Relaxed structures from a DFT study of Sn on In's site in InAs (F-43m)

They can include metastable forms, forms that only their symmetry keeps from distorting, and reference structures, such as a clean host or a free molecule. Many lattices were held, and may come from another functional.

A supercell with the defect (32 As, 31 In and 1 Sn atoms, charge +1), relaxed in r2SCAN:
64
Lattice="0 12.2627 0 -12.2627 0 0 0 0 12.2627" pbc="T T T"
In -6.132 -0.001 0
Sn -0.001 -0.001 0.001
In -3.077 3.074 0.032
In -6.132 6.13 0.001
In -0.001 6.129 0.001
In -9.188 9.186 0.031
As -10.736 1.527 1.525
As -4.609 1.535 1.534
As -7.67 4.593 1.532
As -1.534 4.61 1.534
As -10.728 7.654 1.533
As -4.592 7.671 1.531
As -7.652 10.729 1.533
As -1.525 10.738 1.525
In -3.077 0.03 3.076
In -6.137 3.07 3.072
In -0.032 3.074 3.076
In -9.193 6.127 3.072
In -3.072 6.135 3.072
In -12.233 9.186 3.076
In -6.128 9.191 3.071
In -9.188 12.231 3.076
As -7.67 1.533 4.592
As -1.534 1.535 4.609
As -10.73 4.593 4.591
As -4.599 4.601 4.599
As -7.662 7.664 4.599
As -1.531 7.671 4.592
As -10.727 10.729 4.608
As -4.591 10.731 4.591
In -0.001 -0.001 6.131
In -9.193 3.07 6.128
In -3.072 3.07 6.137
In -6.132 6.131 6.132
In -0.002 6.13 6.132
In -9.193 9.191 6.136
In -3.071 9.192 6.129
In -6.133 12.261 6.131
As -10.727 1.535 7.652
As -4.592 1.532 7.669
As -7.662 4.601 7.662
As -1.531 4.593 7.67
As -10.73 7.67 7.669
As -4.598 7.664 7.662
As -7.669 10.731 7.67
As -1.532 10.73 7.653
In -9.188 0.03 9.187
In -12.232 3.074 9.188
In -6.128 3.07 9.192
In -9.193 6.135 9.193
In -3.071 6.127 9.194
In -6.135 9.192 9.193
In -0.03 9.186 9.188
In -3.076 12.232 9.188
As -7.652 1.535 10.727
As -1.525 1.527 10.736
As -10.727 4.61 10.727
As -4.591 4.593 10.73
As -7.669 7.671 10.73
As -1.532 7.654 10.728
As -10.735 10.738 10.736
As -4.607 10.729 10.728
In -9.188 3.074 12.233
In -3.076 9.186 12.233

A supercell with the defect (108 As, 107 In and 1 Sn atoms, charge +1), relaxed in r2SCAN:
216
Lattice="0 18.3941 0 -18.3941 0 0 0 0 18.3941" pbc="T T T"
In -12.248 0.001 -0.001
In -6.146 0 0.001
Sn -0.001 -0.001 0.001
In -9.197 3.069 0
In -3.075 3.076 0.033
In -12.267 6.128 -0.002
In -6.127 6.127 0.001
In 0 6.147 0
In -15.325 9.197 -0.001
In -9.197 9.197 -0.002
In -3.068 9.197 0
In 0 12.248 0
In -12.267 12.267 0.001
In -6.128 12.266 -0.001
In -15.319 15.318 0.033
In -9.197 15.326 0
As -16.868 1.526 1.523
As -10.726 1.534 1.534
As -4.613 1.532 1.534
As -13.805 4.589 1.534
As -7.665 4.6 1.533
As -1.533 4.613 1.533
As -16.86 7.668 1.534
As -10.733 7.661 1.531
As -4.6 7.665 1.533
As -13.794 10.728 1.532
As -7.662 10.732 1.531
As -1.535 10.725 1.535
As -16.862 13.781 1.534
As -10.729 13.793 1.533
As -4.59 13.804 1.536
As -13.781 16.861 1.533
As -7.668 16.859 1.535
As -1.526 16.868 1.526
In -9.197 0 3.068
In -3.077 0.031 3.077
In -12.26 3.065 3.065
In -6.14 3.073 3.073
In -0.032 3.076 3.076
In -15.329 6.134 3.064
In -9.198 6.134 3.066
In -3.073 6.14 3.073
In -12.26 9.196 3.066
In -6.134 9.198 3.066
In 0 9.197 3.069
In -15.321 12.253 3.073
In -9.196 12.26 3.066
In -3.066 12.259 3.065
In -18.363 15.317 3.077
In -12.254 15.321 3.073
In -6.135 15.329 3.066
In -15.318 18.361 3.075
As -13.806 1.534 4.589
As -7.666 1.532 4.601
As -1.534 1.533 4.613
As -16.86 4.589 4.589
As -10.731 4.598 4.598
As -4.6 4.6 4.6
As -13.796 7.663 4.598
As -7.665 7.664 4.599
As -1.533 7.665 4.601
As -16.862 10.728 4.601
As -10.73 10.729 4.599
As -4.599 10.73 4.599
As -13.795 13.794 4.6
As -7.664 13.795 4.599
As -1.536 13.803 4.59
As -16.862 16.86 4.613
As -10.729 16.861 4.6
As -4.59 16.858 4.59
In -12.267 -0.001 6.126
In -6.128 0.001 6.128
In -0.001 -0.001 6.146
In -15.33 3.064 6.134
In -9.199 3.067 6.133
In -3.073 3.073 6.14
In -12.262 6.132 6.131
In -6.134 6.134 6.134
In -0.001 6.127 6.127
In -15.327 9.195 6.133
In -9.197 9.197 6.133
In -3.066 9.198 6.134
In -12.261 12.261 6.134
In -6.132 12.262 6.132
In 0.001 12.266 6.128
In -15.321 15.321 6.14
In -9.196 15.328 6.134
In -3.066 15.328 6.135
As -16.861 1.534 7.668
As -10.734 1.531 7.66
As -4.601 1.532 7.666
As -13.797 4.597 7.662
As -7.665 4.598 7.665
As -1.533 4.6 7.665
As -16.863 7.661 7.661
As -10.731 7.663 7.664
As -4.599 7.664 7.666
As -13.796 10.729 7.665
As -7.665 10.729 7.665
As -1.531 10.732 7.662
As -16.862 13.793 7.666
As -10.73 13.795 7.666
As -4.599 13.795 7.664
As -13.794 16.861 7.665
As -7.662 16.863 7.662
As -1.535 16.859 7.668
In -15.325 0 9.196
In -9.197 0.002 9.197
In -3.069 0 9.197
In -12.26 3.067 9.194
In -6.133 3.067 9.199
In 0 3.069 9.197
In -15.327 6.134 9.195
In -9.196 6.134 9.196
In -3.066 6.134 9.198
In -12.261 9.198 9.196
In -6.133 9.197 9.197
In 0.002 9.197 9.197
In -15.328 12.261 9.199
In -9.197 12.262 9.197
In -3.066 12.26 9.196
In -12.26 15.329 9.198
In -6.134 15.328 9.196
In 0 15.326 9.197
As -13.793 1.532 10.728
As -7.661 1.531 10.733
As -1.534 1.534 10.726
As -16.862 4.601 10.728
As -10.728 4.599 10.728
As -4.598 4.598 10.731
As -13.795 7.666 10.728
As -7.664 7.663 10.731
As -1.531 7.661 10.733
As -16.863 10.733 10.734
As -10.731 10.73 10.731
As -4.599 10.729 10.73
As -13.796 13.796 10.731
As -7.666 13.795 10.73
As -1.533 13.794 10.729
As -16.86 16.86 10.726
As -10.733 16.864 10.733
As -4.6 16.861 10.729
In 0.001 0.001 12.248
In -12.267 0.002 12.266
In -6.127 -0.002 12.267
In -15.319 3.074 12.252
In -9.194 3.067 12.26
In -3.065 3.065 12.26
In -12.258 6.135 12.258
In -6.131 6.132 12.263
In 0.002 6.127 12.267
In -15.327 9.199 12.26
In -9.196 9.198 12.261
In -3.066 9.196 12.26
In -12.262 12.263 12.262
In -6.133 12.261 12.261
In -0.001 12.267 12.267
In -15.329 15.33 12.26
In -9.199 15.328 12.26
In -3.073 15.321 12.254
As -16.859 1.535 13.78
As -10.728 1.533 13.793
As -4.589 1.534 13.805
As -13.793 4.601 13.792
As -7.662 4.597 13.797
As -1.534 4.589 13.805
As -16.862 7.666 13.793
As -10.728 7.666 13.795
As -4.597 7.663 13.797
As -13.796 10.732 13.796
As -7.665 10.729 13.796
As -1.533 10.729 13.794
As -16.86 13.805 13.805
As -10.731 13.797 13.797
As -4.6 13.794 13.795
As -13.805 16.86 13.805
As -7.665 16.862 13.794
As -1.533 16.861 13.781
In -15.317 0.034 15.317
In -9.197 0 15.325
In -18.36 3.077 15.317
In -12.252 3.075 15.319
In -6.134 3.064 15.33
In -15.319 6.142 15.319
In -9.195 6.134 15.327
In -3.065 6.134 15.329
In -12.26 9.199 15.327
In -6.133 9.195 15.328
In 0 9.197 15.325
In -15.329 12.261 15.329
In -9.199 12.261 15.327
In -3.073 12.254 15.321
In -12.26 15.33 15.33
In -6.14 15.321 15.321
In -0.033 15.319 15.318
In -3.075 18.361 15.318
As -13.78 1.535 16.859
As -7.668 1.534 16.86
As -1.523 1.526 16.868
As -16.86 4.614 16.86
As -10.728 4.601 16.862
As -4.589 4.588 16.86
As -13.793 7.666 16.861
As -7.661 7.66 16.864
As -1.534 7.668 16.86
As -16.86 10.726 16.86
As -10.734 10.733 16.863
As -4.601 10.728 16.862
As -13.806 13.805 16.86
As -7.666 13.793 16.862
As -1.534 13.781 16.862
As -16.868 16.871 16.868
As -10.726 16.86 16.86
As -4.613 16.86 16.862
In -15.317 3.077 18.36
In -3.077 15.317 18.362

A supercell with the defect (32 As, 31 In and 1 Sn atoms, charge +1), relaxed in HSE06 with r2SCAN's correction to the forces for the k-mesh:
64
Lattice="0 12.2189 0 -12.2189 0 0 0 0 12.2189" pbc="T T T"
In -6.11 0 0
Sn 0 -0.001 0
In -3.066 3.065 0.032
In -6.11 6.108 0
In -0.001 6.108 0.001
In -9.153 9.152 0.03
As -10.697 1.522 1.521
As -4.593 1.531 1.529
As -7.643 4.577 1.526
As -1.53 4.594 1.529
As -10.689 7.627 1.527
As -4.576 7.643 1.525
As -7.625 10.69 1.527
As -1.521 10.698 1.522
In -3.066 0.031 3.065
In -6.116 3.061 3.062
In -0.032 3.064 3.065
In -9.16 6.105 3.06
In -3.062 6.115 3.062
In -12.188 9.153 3.065
In -6.106 9.158 3.06
In -9.154 12.187 3.065
As -7.643 1.527 4.576
As -1.53 1.531 4.593
As -10.692 4.576 4.575
As -4.584 4.585 4.583
As -7.634 7.636 4.582
As -1.526 7.644 4.576
As -10.688 10.69 4.592
As -4.575 10.692 4.575
In 0 -0.001 6.108
In -9.16 3.059 6.107
In -3.063 3.06 6.116
In -6.11 6.11 6.111
In -0.001 6.108 6.109
In -9.159 9.157 6.114
In -3.059 9.16 6.107
In -6.11 12.217 6.108
As -10.69 1.528 7.625
As -4.577 1.526 7.642
As -7.635 4.584 7.635
As -1.526 4.577 7.643
As -10.691 7.642 7.641
As -4.581 7.637 7.635
As -7.641 10.692 7.642
As -1.526 10.692 7.626
In -9.154 0.029 9.153
In -12.189 3.063 9.154
In -6.107 3.059 9.16
In -9.16 6.112 9.16
In -3.059 6.106 9.161
In -6.112 9.159 9.161
In -0.029 9.153 9.154
In -3.065 12.188 9.154
As -7.626 1.528 10.689
As -1.522 1.523 10.697
As -10.69 4.592 10.69
As -4.575 4.576 10.691
As -7.641 7.643 10.691
As -1.527 7.627 10.69
As -10.696 10.697 10.696
As -4.591 10.691 10.69
In -9.155 3.063 12.189
In -3.064 9.153 12.189

A supercell with the defect (32 As, 31 In and 1 Sn atoms, charge +1), relaxed in PBEsol with r2SCAN's correction to the forces for the k-mesh:
64
Lattice="0 12.2452 0 -12.2452 0 0 0 0 12.2452" pbc="T T T"
In -6.123 0.001 0
In -3.071 3.069 0.032
In -6.122 6.121 0.001
In 0 6.122 0
In -9.175 9.174 0.031
Sn -0.001 12.243 0
As -10.719 1.525 1.525
As -4.605 1.534 1.533
As -7.66 4.585 1.529
As -1.532 4.605 1.532
As -10.712 7.641 1.532
As -4.585 7.66 1.529
As -7.64 10.713 1.531
As -1.525 10.72 1.526
In -3.071 0.031 3.07
In -6.13 3.067 3.07
In -0.033 3.068 3.069
In -9.18 6.116 3.067
In -3.067 6.128 3.068
In -12.214 9.174 3.07
In -6.118 9.178 3.067
In -9.176 12.212 3.069
As -7.66 1.528 4.585
As -1.535 1.534 4.604
As -10.716 4.585 4.585
As -4.593 4.595 4.593
As -7.652 7.652 4.592
As -1.529 7.66 4.586
As -10.712 10.713 4.603
As -4.585 10.715 4.586
In -0.001 0.001 6.121
In -9.179 3.066 6.118
In -3.07 3.068 6.13
In -6.123 6.124 6.123
In -0.001 6.121 6.123
In -9.18 9.177 6.128
In -3.065 9.18 6.12
In -6.123 12.244 6.123
As -10.712 1.533 7.64
As -1.53 10.715 7.641
As -4.586 1.529 7.66
As -7.651 4.595 7.65
As -1.53 4.586 7.66
As -10.715 7.659 7.659
As -4.592 7.653 7.652
As -7.658 10.714 7.659
In -9.175 0.03 9.174
In -12.214 3.069 9.176
In -6.119 3.067 9.178
In -9.178 6.127 9.179
In -3.067 6.119 9.18
In -6.126 9.179 9.181
In -0.03 9.175 9.175
In -3.069 12.214 9.176
As -7.641 1.533 10.711
As -1.525 1.526 10.719
As -10.712 4.604 10.712
As -4.584 4.585 10.715
As -1.531 7.643 10.712
As -7.658 7.659 10.715
As -10.718 10.72 10.718
As -4.602 10.714 10.713
In -9.176 3.068 12.214
In -3.07 9.175 12.215
